Relaxed structures: TaNb2WCo8

In TaNb2WCo8, every W atom was replaced by Ti or Mo. Each began in the structure of TaNb2WCo8, and the atoms and the lattice relaxed within its symmetry.

TaNb2WCo8 (P3m1), relaxed in PBEsol:
{"group": "P3m1", "cell": {"a": 4.68, "c": 7.635}, "sites": [["Co", "1a", 0, 0, 0.5004], ["Co", "1a", 0, 0, 0.9994], ["Co", "3d", 0.1683, 0.3367, 0.7492], ["Co", "3d", 0.3346, 0.1673, 0.2511], ["Nb", "1c", "2/3", "1/3", 0.5597], ["Nb", "1c", "2/3", "1/3", 0.9314], ["Ta", "1b", "1/3", "2/3", 0.0723], ["W", "1b", "1/3", "2/3", 0.4356]]}

TaNb2WCo8 (P3m1), relaxed in HSE06:
{"group": "P3m1", "cell": {"a": 4.669, "c": 7.694}, "sites": [["Co", "1a", 0, 0, 0.0007], ["Co", "1a", 0, 0, 0.5013], ["Co", "3d", 0.1677, 0.3354, 0.7502], ["Co", "3d", 0.3324, 0.1662, 0.2538], ["Nb", "1c", "2/3", "1/3", 0.5637], ["Nb", "1c", "2/3", "1/3", 0.9239], ["Ta", "1b", "1/3", "2/3", 0.0736], ["W", "1b", "1/3", "2/3", 0.4249]]}

TaNb2WCo8 (P3m1), relaxed in HISS:
{"group": "P3m1", "cell": {"a": 4.637, "c": 7.79}, "sites": [["Co", "1a", 0, 0, 0.0007], ["Co", "1a", 0, 0, 0.501], ["Co", "3d", 0.1671, 0.3343, 0.7496], ["Co", "3d", 0.3321, 0.166, 0.2549], ["Nb", "1c", "2/3", "1/3", 0.5641], ["Nb", "1c", "2/3", "1/3", 0.922], ["Ta", "1b", "1/3", "2/3", 0.0746], ["W", "1b", "1/3", "2/3", 0.4243]]}

TaNb2TiCo8 (P3m1), spin-polarized, relaxed in r2SCAN (doubtful):
{"group": "P3m1", "cell": {"a": 4.779, "c": 7.773}, "sites": [["Co", "1a", 0, 0, 0.4972], ["Co", "1a", 0, 0, 0.9989], ["Co", "3d", 0.1704, 0.3408, 0.7475], ["Co", "3d", 0.3392, 0.1696, 0.2522], ["Nb", "1c", "2/3", "1/3", 0.5627], ["Nb", "1c", "2/3", "1/3", 0.9422], ["Ta", "1b", "1/3", "2/3", 0.0571], ["Ti", "1b", "1/3", "2/3", 0.4428]]}

TaNb2TiCo8 (P3m1), spin-polarized, relaxed in PBEsol:
{"group": "P3m1", "cell": {"a": 4.695, "c": 7.622}, "sites": [["Co", "1a", 0, 0, 0.4996], ["Co", "1a", 0, 0, 0.999], ["Co", "3d", 0.1692, 0.3384, 0.7495], ["Co", "3d", 0.3367, 0.1683, 0.2504], ["Nb", "1c", "2/3", "1/3", 0.5618], ["Nb", "1c", "2/3", "1/3", 0.9328], ["Ta", "1b", "1/3", "2/3", 0.0692], ["Ti", "1b", "1/3", "2/3", 0.4378]]}

TaNb2MoCo8 (P3m1), spin-polarized, relaxed in r2SCAN:
{"group": "P3m1", "cell": {"a": 4.767, "c": 7.818}, "sites": [["Co", "1a", 0, 0, 0.4992], ["Co", "1a", 0, 0, 0.9979], ["Co", "3d", 0.17, 0.34, 0.7494], ["Co", "3d", 0.3386, 0.1693, 0.2502], ["Mo", "1b", "1/3", "2/3", 0.4439], ["Nb", "1c", "2/3", "1/3", 0.552], ["Nb", "1c", "2/3", "1/3", 0.938], ["Ta", "1b", "1/3", "2/3", 0.07]]}

TaNb2MoCo8 (P3m1), spin-polarized, relaxed in HSE06 (doubtful):
{"group": "P3m1", "cell": {"a": 4.774, "c": 8.096}, "sites": [["Co", "1a", 0, 0, 0.5002], ["Co", "1a", 0, 0, 0.9996], ["Co", "3d", 0.1688, 0.3375, 0.7479], ["Co", "3d", 0.3363, 0.1682, 0.2519], ["Mo", "1b", "1/3", "2/3", 0.4423], ["Nb", "1c", "2/3", "1/3", 0.5533], ["Nb", "1c", "2/3", "1/3", 0.9365], ["Ta", "1b", "1/3", "2/3", 0.0689]]}
